Relaxed structures: CdSe

Biaxial strain was applied to CdSe in the (110) plane. Positive strain is tensile. The atoms and the rest of the lattice relaxed, so that the only stress is the imposed one.

CdSe (Fm-3m), relaxed in vdW-DF-cx (SIESTA):
{"group": "Fm-3m", "cell": {"a": 5.669}, "sites": [["Cd", "4a", 0, 0, 0], ["Se", "4b", 0, 0, 0.5]]}

CdSe (Fm-3m), -2.4% biaxial strain in the (110) plane, relaxed in r2SCAN (our DFT code):
{"group": "Immm", "cell": {"a": 3.924, "b": 4.108, "c": 5.549}, "sites": [["Cd", "2a", 0, 0, 0], ["Se", "2c", 0, 0, 0.5]]}

CdSe (Fm-3m), -2.4% biaxial strain in the (110) plane, relaxed in PBEsol (our DFT code):
{"group": "Immm", "cell": {"a": 3.884, "b": 4.071, "c": 5.492}, "sites": [["Cd", "2a", 0, 0, 0], ["Se", "2c", 0, 0, 0.5]]}

CdSe (Fm-3m), -2.4% biaxial strain in the (110) plane, relaxed in AM05 (VASP):
{"group": "Immm", "cell": {"a": 3.896, "b": 4.084, "c": 5.51}, "sites": [["Cd", "2a", 0, 0, 0], ["Se", "2c", 0, 0, 0.5]]}

CdSe (Fm-3m), -2.4% biaxial strain in the (110) plane, relaxed in MS2 (VASP):
{"group": "Immm", "cell": {"a": 3.909, "b": 4.097, "c": 5.529}, "sites": [["Cd", "2a", 0, 0, 0], ["Se", "2c", 0, 0, 0.5]]}

CdSe (Fm-3m), -2.4% biaxial strain in the (110) plane, relaxed in HSE06 (our DFT code):
{"group": "Immm", "cell": {"a": 3.924, "b": 4.108, "c": 5.55}, "sites": [["Cd", "2a", 0, 0, 0], ["Se", "2c", 0, 0, 0.5]]}

CdSe (Fm-3m), -2.4% biaxial strain in the (110) plane, relaxed in vdW-DF-cx (SIESTA):
{"group": "Immm", "cell": {"a": 3.912, "b": 4.101, "c": 5.533}, "sites": [["Cd", "2a", 0, 0, 0], ["Se", "2c", 0, 0, 0.5]]}

CdSe (Fm-3m), -1.2% biaxial strain in the (110) plane, relaxed in r2SCAN (our DFT code):
{"group": "Immm", "cell": {"a": 3.972, "b": 4.063, "c": 5.617}, "sites": [["Cd", "2a", 0, 0, 0], ["Se", "2c", 0, 0, 0.5]]}

CdSe (Fm-3m), -1.2% biaxial strain in the (110) plane, relaxed in PBEsol (our DFT code):
{"group": "Immm", "cell": {"a": 3.931, "b": 4.025, "c": 5.56}, "sites": [["Cd", "2a", 0, 0, 0], ["Se", "2c", 0, 0, 0.5]]}

CdSe (Fm-3m), -1.2% biaxial strain in the (110) plane, relaxed in AM05 (VASP):
{"group": "Immm", "cell": {"a": 3.944, "b": 4.038, "c": 5.578}, "sites": [["Cd", "2a", 0, 0, 0], ["Se", "2c", 0, 0, 0.5]]}

CdSe (Fm-3m), -1.2% biaxial strain in the (110) plane, relaxed in MS2 (VASP):
{"group": "Immm", "cell": {"a": 3.957, "b": 4.05, "c": 5.597}, "sites": [["Cd", "2a", 0, 0, 0], ["Se", "2c", 0, 0, 0.5]]}

CdSe (Fm-3m), -1.2% biaxial strain in the (110) plane, relaxed in HSE06 (our DFT code):
{"group": "Immm", "cell": {"a": 3.973, "b": 4.063, "c": 5.618}, "sites": [["Cd", "2a", 0, 0, 0], ["Se", "2c", 0, 0, 0.5]]}

CdSe (Fm-3m), -1.2% biaxial strain in the (110) plane, relaxed in vdW-DF-cx (SIESTA):
{"group": "Immm", "cell": {"a": 3.961, "b": 4.053, "c": 5.601}, "sites": [["Cd", "2a", 0, 0, 0], ["Se", "2c", 0, 0, 0.5]]}

CdSe (Fm-3m), +1.2% biaxial strain in the (110) plane, relaxed in r2SCAN (our DFT code):
{"group": "Immm", "cell": {"a": 3.98, "b": 4.069, "c": 5.754}, "sites": [["Cd", "2a", 0, 0, 0], ["Se", "2c", 0, 0, 0.5]]}

CdSe (Fm-3m), +1.2% biaxial strain in the (110) plane, relaxed in PBEsol (our DFT code):
{"group": "Immm", "cell": {"a": 3.934, "b": 4.027, "c": 5.695}, "sites": [["Cd", "2a", 0, 0, 0], ["Se", "2c", 0, 0, 0.5]]}

CdSe (Fm-3m), +1.2% biaxial strain in the (110) plane, relaxed in AM05 (VASP):
{"group": "Immm", "cell": {"a": 3.948, "b": 4.04, "c": 5.714}, "sites": [["Cd", "2a", 0, 0, 0], ["Se", "2c", 0, 0, 0.5]]}

CdSe (Fm-3m), +1.2% biaxial strain in the (110) plane, relaxed in MS2 (VASP):
{"group": "Immm", "cell": {"a": 3.963, "b": 4.054, "c": 5.733}, "sites": [["Cd", "2a", 0, 0, 0], ["Se", "2c", 0, 0, 0.5]]}

CdSe (Fm-3m), +1.2% biaxial strain in the (110) plane, relaxed in HSE06 (our DFT code):
{"group": "Immm", "cell": {"a": 3.982, "b": 4.069, "c": 5.755}, "sites": [["Cd", "2a", 0, 0, 0], ["Se", "2c", 0, 0, 0.5]]}

CdSe (Fm-3m), +1.2% biaxial strain in the (110) plane, relaxed in vdW-DF-cx (SIESTA):
{"group": "Immm", "cell": {"a": 3.966, "b": 4.057, "c": 5.737}, "sites": [["Cd", "2a", 0, 0, 0], ["Se", "2c", 0, 0, 0.5]]}

CdSe (Fm-3m), +2.4% biaxial strain in the (110) plane, relaxed in r2SCAN (our DFT code):
{"group": "Immm", "cell": {"a": 3.943, "b": 4.117, "c": 5.822}, "sites": [["Cd", "2a", 0, 0, 0], ["Se", "2c", 0, 0, 0.5]]}

CdSe (Fm-3m), +2.4% biaxial strain in the (110) plane, relaxed in PBEsol (our DFT code):
{"group": "Immm", "cell": {"a": 3.891, "b": 4.075, "c": 5.763}, "sites": [["Cd", "2a", 0, 0, 0], ["Se", "2c", 0, 0, 0.5]]}

CdSe (Fm-3m), +2.4% biaxial strain in the (110) plane, relaxed in AM05 (VASP):
{"group": "Immm", "cell": {"a": 3.906, "b": 4.088, "c": 5.781}, "sites": [["Cd", "2a", 0, 0, 0], ["Se", "2c", 0, 0, 0.5]]}

CdSe (Fm-3m), +2.4% biaxial strain in the (110) plane, relaxed in MS2 (VASP):
{"group": "Immm", "cell": {"a": 3.924, "b": 4.102, "c": 5.801}, "sites": [["Cd", "2a", 0, 0, 0], ["Se", "2c", 0, 0, 0.5]]}

CdSe (Fm-3m), +2.4% biaxial strain in the (110) plane, relaxed in HSE06 (our DFT code):
{"group": "Immm", "cell": {"a": 3.947, "b": 4.117, "c": 5.823}, "sites": [["Cd", "2a", 0, 0, 0], ["Se", "2c", 0, 0, 0.5]]}

CdSe (Fm-3m), +2.4% biaxial strain in the (110) plane, relaxed in vdW-DF-cx (SIESTA):
{"group": "Immm", "cell": {"a": 3.923, "b": 4.105, "c": 5.805}, "sites": [["Cd", "2a", 0, 0, 0], ["Se", "2c", 0, 0, 0.5]]}

CdSe (Fm-3m), +2.4% biaxial strain in the (110) plane, other dimensions held, relaxed in r2SCAN (our DFT code):
{"group": "Immm", "cell": {"a": 4.02, "b": 4.117, "c": 5.822}, "sites": [["Cd", "2a", 0, 0, 0], ["Se", "2c", 0, 0, 0.5]]}

CdSe (Fm-3m), +2.4% biaxial strain in the (110) plane, other dimensions held, relaxed in PBEsol (our DFT code):
{"group": "Immm", "cell": {"a": 3.979, "b": 4.075, "c": 5.763}, "sites": [["Cd", "2a", 0, 0, 0], ["Se", "2c", 0, 0, 0.5]]}

CdSe (Fm-3m), +2.4% biaxial strain in the (110) plane, other dimensions held, relaxed in AM05 (VASP):
{"group": "Immm", "cell": {"a": 3.992, "b": 4.088, "c": 5.781}, "sites": [["Cd", "2a", 0, 0, 0], ["Se", "2c", 0, 0, 0.5]]}

CdSe (Fm-3m), +2.4% biaxial strain in the (110) plane, other dimensions held, relaxed in MS2 (VASP):
{"group": "Immm", "cell": {"a": 4.006, "b": 4.102, "c": 5.801}, "sites": [["Cd", "2a", 0, 0, 0], ["Se", "2c", 0, 0, 0.5]]}

CdSe (Fm-3m), +2.4% biaxial strain in the (110) plane, other dimensions held, relaxed in HSE06 (our DFT code):
{"group": "Immm", "cell": {"a": 4.021, "b": 4.117, "c": 5.823}, "sites": [["Cd", "2a", 0, 0, 0], ["Se", "2c", 0, 0, 0.5]]}

CdSe (Fm-3m), +2.4% biaxial strain in the (110) plane, other dimensions held, relaxed in vdW-DF-cx (SIESTA):
{"group": "Immm", "cell": {"a": 4.009, "b": 4.105, "c": 5.805}, "sites": [["Cd", "2a", 0, 0, 0], ["Se", "2c", 0, 0, 0.5]]}
